Relaxed structures: ZrTiSiGe

The amount of Al in ZrTiSiGe was varied, by putting it in place of one Si atom (next to 2 Ge, 4 Ti and 3 Zr) in cells of 32 and 16 atoms. In each cell the atoms and the lattice relaxed.

Al substituting for Si (next to 2 Ge, 4 Ti and 3 Zr) in ZrTiSiGe (Pm), 12.5% Al, relaxed in PBEsol:
32
Lattice="-5.2145 -3.7336 0.0068 5.2145 -3.7336 -0.0068 -0.0179 3.7336 13.6234" pbc="T T T"
Zr 2.372 -5.6 0.535
Zr 2.357 -1.867 0.531
Si -0.366 -5.6 1.383
Si -0.379 -1.867 1.465
Ge -4.08 -3.726 2.086
Ge 1.134 -3.741 2.079
Ti -1.544 -3.808 2.822
Ti 3.67 -3.659 2.816
Ti 0.977 -5.6 3.876
Ti 1.11 -1.867 3.861
Al -1.414 -1.867 4.609
Si 3.772 -1.867 4.671
Ge 2.263 -3.754 5.268
Ge -2.952 -3.714 5.274
Zr -0.252 -3.754 6.27
Zr -0.252 0.02 6.27
Zr -2.871 -1.867 7.324
Zr 2.351 -1.867 7.29
Ge -0.143 -1.867 8.275
Ge -0.14 1.867 8.298
Si -1.721 -3.736 8.845
Si -1.72 0.003 8.845
Ti 1.033 -3.729 9.761
Ti 1.033 -0.005 9.761
Zr -1.633 -1.867 10.753
Zr 3.577 -1.867 10.75
Ge 0.862 -1.867 11.676
Ge 0.865 1.867 11.663
Si -2.793 0 12.268
Si 2.421 0 12.262
Ti -0.325 0.016 13.189
Ti 4.89 -0.016 13.182

Al substituting for Si (next to 2 Ge, 4 Ti and 3 Zr) in ZrTiSiGe (Pm), 25% Al, relaxed in PBEsol:
16
Lattice="0 -3.7381 0 -5.2267 0 0.0071 0.0188 0 -13.6719" pbc="T T T"
Zr -2.845 -1.869 -13.142
Si -0.363 -1.869 -12.245
Ge -4.082 0 -11.6
Ti -1.546 0 -10.881
Ti -4.13 -1.869 -9.808
Al -1.394 -1.869 -9.003
Ge -2.92 0 -8.38
Zr -0.209 0 -7.329
Zr -2.859 -1.869 -6.324
Ge -0.125 -1.869 -5.339
Si -1.713 0 -4.786
Ti -4.18 0 -3.857
Zr -1.629 -1.869 -2.875
Ge -4.353 -1.869 -1.951
Si -2.793 0 -1.366
Ti -0.314 0 -0.44
